Zr2V2SnGe (Imma)

Zr2V2SnGe was built from ZrVSi (P4/nmm) by replacing Si by Sn, then replacing 50% of the Sn by Ge in an ordered pattern.

Method
PBEsol: plane-wave DFT, gave the structure
HSE06: hybrid DFT, relaxed for itself
PET-MAD-S 1.6: machine-learned potential, relaxed for itself

Computing times, on virtual CPUs of a shared AMD EPYC server
Method | k-points | One run
PBEsol | 6×6×6 | 65 s on 1 CPU
r2SCAN | 6×6×6 | 63 s on 1 CPU
HSE12s | 6×6×6 | 86 s on 8 CPUs
HSE06 | 6×6×6 | 1.8 min on 8 CPUs
PET-MAD-S 1.6 | n/a | under 1 s on 1 CPU
One run is the wall time to compute the 12-atom cell from scratch, at fixed geometry with those k-points, plus any analysis of its bands, orbitals and charges, which differs between methods.

HSE06 tends to make a metal's bands too wide and its moments too large, so a GGA is often nearer to measurement. The density of states is a broadened average over interpolated bands, and can be 20% or more from the value at the Fermi level itself.

Structure
The crystal is orthorhombic (Imma). Its primitive cell in extended XYZ format, in Å:
12
Lattice="-3.776 3.776 0 -3.7949 -3.7949 0 3.7854 0.0095 7.4459" pbc="T T T"
Sn 1.893 0.005 5.619
Sn -3.781 1.883 1.826
Ge -1.893 -0.005 5.574
Ge -3.79 -1.902 1.872
V -3.718 -3.718 0
V -3.862 -0.086 0
V -1.974 -1.974 0
V -5.606 -1.83 0
Zr -5.678 -0.014 2.667
Zr -1.893 -0.005 2.72
Zr 0.005 1.893 4.726
Zr -0.005 -1.893 4.779

Properties
Property | PBEsol | HSE06 | PET-MAD-S 1.6
Formation energy (eV/atom) | −0.513 | −0.584 | −0.520
Volume per atom (Å³) | 17.78 | 18.05 | 18.42
Bulk modulus (GPa) | n/a | 146 | 126
Density of states within 0.4 eV of E_F (states/eV per atom) | 0.57 | 0.34 | n/a
Shear modulus (GPa) | n/a | 58 | 45

It has no band gap in PBEsol, and the states at the Fermi level are mainly V d and Zr d. It has none in HSE12s or HSE06 either.

Stability
At 0 K, PBEsol finds almost no stiffness against one strain, though r2SCAN in a DFT program finds no imaginary vibration at the zone centre. Its PBEsol energy of mixing from ZrVSn and ZrVGe in the P4/nmm structure is +30 meV/atom.